Trigonal W2Nb2CN from first principles

W2Nb2CN was modelled from Ta2Nb2CN (P3m1; itself made from Ta2N by substitution) by replacing Ta by Ti, then replacing Ti by W.

The geometry is from r2SCAN (VASP, 520 eV cutoff) under symmetry constraints. Single-point runs followed with the hybrid HSE06 (VASP) and RPA@r2SCAN (VASP). Values from PBEsol (VASP) follow a separate relaxation.

Computing times, on virtual CPUs of a shared Intel Xeon server
Method | k-points | One run
r2SCAN (VASP) | 15×15×4 | not given
r2SCAN (GPAW) | 15×15×4 | 3.9 min on 8 CPUs
PBEsol (VASP) | 15×15×4 | not given
MS2 (GPAW) | 15×15×4 | 5.3 min on 8 CPUs
OFR2 (VASP) | 15×15×4 | not given
HSE06 (VASP) | 12×12×4 | not given
RPA@r2SCAN (VASP) | n/a | not given
One run is the wall time to compute the 6-atom cell from scratch, at fixed geometry with those k-points, plus any analysis of its bands, orbitals and charges, which differs between methods. HSE06 (VASP) takes its exact exchange from every second k-point along each axis. The RPA's time for a cell covers about twenty starts of its program, on the primitive cell and several k-meshes, which count as one run.

The formation energy's elemental references include diamond-cubic C. The RPA's numerical error is about 5 meV per atom in a crystal with a clear gap and 15 in one without, or at times three times that, so it doesn't resolve smaller differences. HSE06 tends to make a metal's bands too wide and its moments too large, so a GGA is often nearer to measurement. The density of states is a broadened average over interpolated bands, and can be 20% or more from the value at the Fermi level itself.

The crystal is trigonal (P3m1). Its primitive cell in JSON:
{"lattice_angstrom": [[3.1, 0.0, 0.0], [-1.55, 2.6847, 0.0], [0.0, 0.0, 9.4688]], "species": ["C", "N", "Nb", "Nb", "W", "W"], "fractional": [[0.0, 0.0, 0.5095], [0.0, 0.0, 0.9918], [0.6667, 0.3333, 0.3788], [0.3333, 0.6667, 0.1177], [0.6667, 0.3333, 0.8692], [0.3333, 0.6667, 0.633]]}

Method | Formation energy (eV/atom) | Volume per atom (Å³) | Density of states at E_F (states/eV per atom)
r2SCAN | −0.370 | 13.13 | 0.46
HSE06 | n/a | n/a | 0.37
PBEsol | −0.414 | 12.91 | 0.47
RPA@r2SCAN | −0.329 | n/a | n/a

It has no band gap in r2SCAN, and the states at the Fermi level are mainly W d and Nb d. It has none in HSE06 either.

At 0 K, the machine-learned potential MACE-MPA-0 finds no imaginary vibration in a supercell of 24 atoms.